Relaxed structures: SrSe

In SrSe, a fraction x of the Sr atoms was replaced by Ca. Every composition used one cell of 8 atoms with 4 of these sites, and the atoms and the lattice relaxed.

SrSe (Fm-3m), relaxed in PBEsol+D3 (SIESTA):
{"group": "Fm-3m", "cell": {"a": 6.172}, "sites": [["Se", "4b", 0, 0, 0.5], ["Sr", "4a", 0, 0, 0]]}

Sr3CaSe4 (Pm-3m), relaxed in r2SCAN (VASP):
{"group": "Pm-3m", "cell": {"a": 6.203}, "sites": [["Ca", "1a", 0, 0, 0], ["Se", "1b", 0.5, 0.5, 0.5], ["Se", "3d", 0, 0, 0.5], ["Sr", "3c", 0, 0.5, 0.5]]}

SrCa3Se4 (Pm-3m), relaxed in r2SCAN (VASP):
{"group": "Pm-3m", "cell": {"a": 6.038}, "sites": [["Ca", "3d", 0, 0, 0.5], ["Se", "1a", 0, 0, 0], ["Se", "3c", 0, 0.5, 0.5], ["Sr", "1b", 0.5, 0.5, 0.5]]}
